Relaxed structures: BaTaO3

In BaTaO3, a fraction x of the Ta atoms was replaced by Zr. Every composition used one cell of 10 atoms with 2 of these sites, and the atoms and the lattice relaxed.

BaTaO3 (Pm-3m), relaxed in LDA:
{"group": "Pm-3m", "cell": {"a": 4.038}, "sites": [["Ba", "1a", 0, 0, 0], ["O", "3c", 0, 0.5, 0.5], ["Ta", "1b", 0.5, 0.5, 0.5]]}
